Relaxed structures: KAgC2

In KAgC2, every K atom was replaced by Rb or Cs. Each began in the structure of KAgC2, and the atoms and the lattice relaxed within its symmetry.

KAgC2 (P4/mmm), relaxed in r2SCAN+SOC (our DFT code):
{"group": "P4/mmm", "cell": {"a": 4.252, "c": 5.295}, "sites": [["Ag", "1d", 0.5, 0.5, 0.5], ["C", "2h", 0.5, 0.5, 0.1171], ["K", "1a", 0, 0, 0]]}

KAgC2 (P4/mmm), relaxed in optB88-vdW (CP2K):
{"group": "P4/mmm", "cell": {"a": 4.219, "c": 5.346}, "sites": [["Ag", "1d", 0.5, 0.5, 0.5], ["C", "2h", 0.5, 0.5, 0.1164], ["K", "1a", 0, 0, 0]]}

RbAgC2 (P4/mmm), relaxed in rMS-RPBEl (VASP):
{"group": "P4/mmm", "cell": {"a": 4.721, "c": 5.314}, "sites": [["Ag", "1d", 0.5, 0.5, 0.5], ["C", "2h", 0.5, 0.5, 0.1178], ["Rb", "1a", 0, 0, 0]]}

RbAgC2 (P4/mmm), relaxed in r2SCAN+SOC (our DFT code):
{"group": "P4/mmm", "cell": {"a": 4.497, "c": 5.292}, "sites": [["Ag", "1d", 0.5, 0.5, 0.5], ["C", "2h", 0.5, 0.5, 0.1172], ["Rb", "1a", 0, 0, 0]]}

RbAgC2 (P4/mmm), relaxed in optB88-vdW (CP2K):
{"group": "P4/mmm", "cell": {"a": 4.466, "c": 5.343}, "sites": [["Ag", "1d", 0.5, 0.5, 0.5], ["C", "2h", 0.5, 0.5, 0.1165], ["Rb", "1a", 0, 0, 0]]}

CsAgC2 (P4/mmm), relaxed in r2SCAN (our DFT code):
{"group": "P4/mmm", "cell": {"a": 4.796, "c": 5.291}, "sites": [["Ag", "1d", 0.5, 0.5, 0.5], ["C", "2h", 0.5, 0.5, 0.1172], ["Cs", "1a", 0, 0, 0]]}

CsAgC2 (P4/mmm), relaxed in rMS-RPBEl (VASP):
{"group": "P4/mmm", "cell": {"a": 5.021, "c": 5.315}, "sites": [["Ag", "1d", 0.5, 0.5, 0.5], ["C", "2h", 0.5, 0.5, 0.1178], ["Cs", "1a", 0, 0, 0]]}

CsAgC2 (P4/mmm), relaxed in r2SCAN+SOC (our DFT code):
{"group": "P4/mmm", "cell": {"a": 4.796, "c": 5.29}, "sites": [["Ag", "1d", 0.5, 0.5, 0.5], ["C", "2h", 0.5, 0.5, 0.1173], ["Cs", "1a", 0, 0, 0]]}

CsAgC2 (P4/mmm), relaxed in optB88-vdW (CP2K):
{"group": "P4/mmm", "cell": {"a": 4.769, "c": 5.339}, "sites": [["Ag", "1d", 0.5, 0.5, 0.5], ["C", "2h", 0.5, 0.5, 0.1166], ["Cs", "1a", 0, 0, 0]]}

RbAgC2 (P4/mmm), held on the lattice of KAgC2, relaxed in r2SCAN (our DFT code):
{"group": "P4/mmm", "cell": {"a": 4.252, "c": 5.297}, "sites": [["Ag", "1d", 0.5, 0.5, 0.5], ["C", "2h", 0.5, 0.5, 0.1169], ["Rb", "1a", 0, 0, 0]]}

RbAgC2 (P4/mmm), held on the lattice of KAgC2, relaxed in PBEsol (VASP):
{"group": "P4/mmm", "cell": {"a": 4.229, "c": 5.258}, "sites": [["Ag", "1d", 0.5, 0.5, 0.5], ["C", "2h", 0.5, 0.5, 0.1186], ["Rb", "1a", 0, 0, 0]]}

RbAgC2 (P4/mmm), held on the lattice of KAgC2, relaxed in LDA (Quantum ESPRESSO):
{"group": "P4/mmm", "cell": {"a": 4.1, "c": 5.214}, "sites": [["Ag", "1d", 0.5, 0.5, 0.5], ["C", "2h", 0.5, 0.5, 0.1188], ["Rb", "1a", 0, 0, 0]]}

RbAgC2 (P4/mmm), held on the lattice of KAgC2, relaxed in rMS-RPBEl (VASP):
{"group": "P4/mmm", "cell": {"a": 4.467, "c": 5.315}, "sites": [["Ag", "1d", 0.5, 0.5, 0.5], ["C", "2h", 0.5, 0.5, 0.1176], ["Rb", "1a", 0, 0, 0]]}

RbAgC2 (P4/mmm), held on the lattice of KAgC2, relaxed in r2SCAN+SOC (our DFT code):
{"group": "P4/mmm", "cell": {"a": 4.252, "c": 5.295}, "sites": [["Ag", "1d", 0.5, 0.5, 0.5], ["C", "2h", 0.5, 0.5, 0.1169], ["Rb", "1a", 0, 0, 0]]}

RbAgC2 (P4/mmm), held on the lattice of KAgC2, relaxed in optB88-vdW (CP2K):
{"group": "P4/mmm", "cell": {"a": 4.219, "c": 5.346}, "sites": [["Ag", "1d", 0.5, 0.5, 0.5], ["C", "2h", 0.5, 0.5, 0.1163], ["Rb", "1a", 0, 0, 0]]}
